Relaxed structures: WSSe

One point defect at a time was put into WSSe: Se-on-S antisite; W vacancy (next to 6 S); Se interstitial. The perfect cell has 24 atoms. Its lattice was held, and the atoms relaxed.

A neutral Se-on-S antisite in WSSe (P-6m2), 24-atom cell, relaxed in PBE+D3(BJ) (GPAW):
{"group": "P3m1", "cell": {"a": 6.425, "c": 12.452}, "sites": [["S", "1b", "1/3", "2/3", 0.6249], ["S", "3d", 0.3327, 0.1664, 0.6272], ["S", "3d", 0.3334, 0.1667, 0.3772], ["Se", "1a", 0, 0, 0.1367], ["Se", "1a", 0, 0, 0.8617], ["Se", "1b", "1/3", "2/3", 0.3645], ["Se", "3d", 0.0003, 0.5001, 0.8619], ["Se", "3d", 0.5005, 0.001, 0.1362], ["W", "1a", 0, 0, 0.5019], ["W", "1b", "1/3", "2/3", 0.9994], ["W", "3d", 0.333, 0.1665, 0.999], ["W", "3d", 0.5014, 0.0028, 0.5021]]}

A neutral Se interstitial in WSSe (P-6m2), 24-atom cell, relaxed in PBE+D3(BJ) (GPAW) (doubtful: the cells may differ in a second way, such as a distortion that only some of them made, so their differences needn't come from the stated change):
25
Lattice="6.4247 0 0 -3.2124 5.564 0 0 0 12.4525" pbc="T T T"
Se 0.673 1.479 1.173
Se 3.966 1.462 1.412
Se -0.878 4.2 1.412
Se 2.353 4.219 1.447
Se 1.619 0.933 3.215
S 4.035 3.248 4.929
S 5.651 0.434 4.951
S 0.855 3.255 4.951
S 2.482 0.435 5.158
W -0.773 2.314 6.476
W 2.447 2.352 6.54
W -2.408 5.071 6.54
W 0.878 5.07 6.561
S 2.433 0.463 8.047
S 4.064 3.231 8.049
S 5.662 0.489 8.052
S 0.813 3.217 8.052
Se 3.938 1.41 10.446
Se -0.847 4.25 10.446
Se 0.75 1.435 10.483
Se 2.335 4.229 10.456
W -0.93 2.405 12.079
W 2.392 2.397 12.129
W -2.474 5.096 12.129
W 0.742 5.149 12.177
